Crystal record: K2PtTe2 (Cmc21)

This crystal was built from Na2PtS2 (Cmc21) by replacing Na by K, then replacing S by Te.

How was it computed?
Structure relaxed by r2SCAN in our DFT code. Also run on that structure: the hybrid HSE06 (VASP) and the hybrid PBE0-1/3+SOC (our DFT code). Relaxed separately: PBEsol (our DFT code).

Computing times, on virtual CPUs of a shared AMD EPYC server
Method | k-points | One run
r2SCAN (our DFT code) | 7×7×2 | 2.3 min on 1 CPU
PBEsol (our DFT code) | 7×7×2 | 1.9 min on 1 CPU
r2SCAN+D3(BJ)-ATM (our DFT code) | 7×7×2 | 1.7 min on 1 CPU
TM (VASP) | 7×7×2 | not given
PBE0-1/3+SOC (our DFT code) | 4×4×1 | 10 min on 4 CPUs
HSE06 (VASP) | 4×4×1 | not given
One run is the wall time to compute the 10-atom cell from scratch, at fixed geometry with those k-points, plus any analysis of its bands, orbitals and charges, which differs between methods.

PBE0-1/3 is a global hybrid on PBE, with a third of exact exchange in place of PBE0's quarter. PBE0-1/3 typically makes a semiconductor's gap 1.1 eV too wide.

Where are the atoms?
Orthorhombic, Cmc21 (No. 36), with a = 4.000 Å, b = 12.779 Å, c = 13.128 Å
K 4a (0, 0.0643, 0.9995), 4a (0, 0.6789, 0.2749)
Te 4a (0, 0.0534, 0.7336), 4a (0, 0.2092, 0.5147)
Pt 4a (0, 0.3692, 0.1236)

What does the calculation predict?
Property | Method and value
Band gap (eV) | r2SCAN gives 1.28, HSE06 gives 1.86, PBEsol gives 1.02, PBE0-1/3+SOC gives 2.98
Formation energy (eV/atom) | r2SCAN gives −0.948, PBEsol gives −0.766
Volume per atom (Å³) | r2SCAN gives 33.56, PBEsol gives 32.64
Mean static permittivity | r2SCAN gives 9.8
Bulk modulus (GPa) | PBEsol gives 24
Harmonic-mean electron mass (m_e) | r2SCAN gives 0.519, PBEsol gives 0.482
Long-wavelength refractive index | r2SCAN gives 2.49, PBEsol gives 2.66
Shear modulus (GPa) | PBEsol gives 8
Debye temperature from elasticity (K) | PBEsol gives 128
Highest TO phonon at Γ (cm⁻¹) | r2SCAN gives 179, PBEsol gives 186

In r2SCAN the gap is indirect; the valence edge is mainly Te p and Pt d; the conduction edge is mainly Te p and Pt d.

What is known of its stability?
At 0 K, r2SCAN finds no imaginary vibration at the zone centre, though PBEsol finds a vibration that is very soft or unstable.